Relaxed structures: Sc3ZnO

In Sc3ZnO, every O atom was replaced by C or N. Each began in the structure of Sc3ZnO, and the atoms and the lattice relaxed within its symmetry.

Sc3ZnO (P63/m), relaxed in PBEsol+U (VASP):
{"group": "P6_3/m", "cell": {"a": 6.1, "c": 5.104}, "sites": [["O", "2b", 0, 0, 0], ["Sc", "6h", 0.1482, 0.8136, 0.75], ["Zn", "2c", "1/3", "2/3", 0.25]]}

Sc3ZnC (P63/m), relaxed in PBEsol (our DFT code):
{"group": "P6_3/m", "cell": {"a": 6.227, "c": 5.293}, "sites": [["C", "2b", 0, 0, 0], ["Sc", "6h", 0.1137, 0.7907, 0.75], ["Zn", "2c", "1/3", "2/3", 0.25]]}

Sc3ZnC (P63/m), relaxed in PBEsol+U (VASP):
{"group": "P6_3/m", "cell": {"a": 6.242, "c": 5.323}, "sites": [["C", "2b", 0, 0, 0], ["Sc", "6h", 0.114, 0.7917, 0.75], ["Zn", "2c", "1/3", "2/3", 0.25]]}

Sc3ZnN (P63/m), relaxed in PBEsol (our DFT code):
{"group": "P6_3/m", "cell": {"a": 6.101, "c": 5.246}, "sites": [["N", "2b", 0, 0, 0], ["Sc", "6h", 0.1224, 0.8002, 0.75], ["Zn", "2c", "1/3", "2/3", 0.25]]}

Sc3ZnN (P63/m), relaxed in PBEsol+U (VASP):
{"group": "P6_3/m", "cell": {"a": 6.12, "c": 5.265}, "sites": [["N", "2b", 0, 0, 0], ["Sc", "6h", 0.1242, 0.8024, 0.75], ["Zn", "2c", "1/3", "2/3", 0.25]]}

Sc3ZnC (P63/m), held on the lattice of Sc3ZnO, relaxed in r2SCAN (our DFT code):
{"group": "P6_3/m", "cell": {"a": 6.133, "c": 5.135}, "sites": [["C", "2b", 0, 0, 0], ["Sc", "6h", 0.1182, 0.7855, 0.75], ["Zn", "2c", "1/3", "2/3", 0.25]]}

Sc3ZnC (P63/m), held on the lattice of Sc3ZnO, relaxed in PBEsol (our DFT code):
{"group": "P6_3/m", "cell": {"a": 6.079, "c": 5.093}, "sites": [["C", "2b", 0, 0, 0], ["Sc", "6h", 0.1176, 0.7842, 0.75], ["Zn", "2c", "1/3", "2/3", 0.25]]}

Sc3ZnC (P63/m), held on the lattice of Sc3ZnO, relaxed in PBEsol+U (VASP):
{"group": "P6_3/m", "cell": {"a": 6.1, "c": 5.104}, "sites": [["C", "2b", 0, 0, 0], ["Sc", "6h", 0.1173, 0.7846, 0.75], ["Zn", "2c", "1/3", "2/3", 0.25]]}
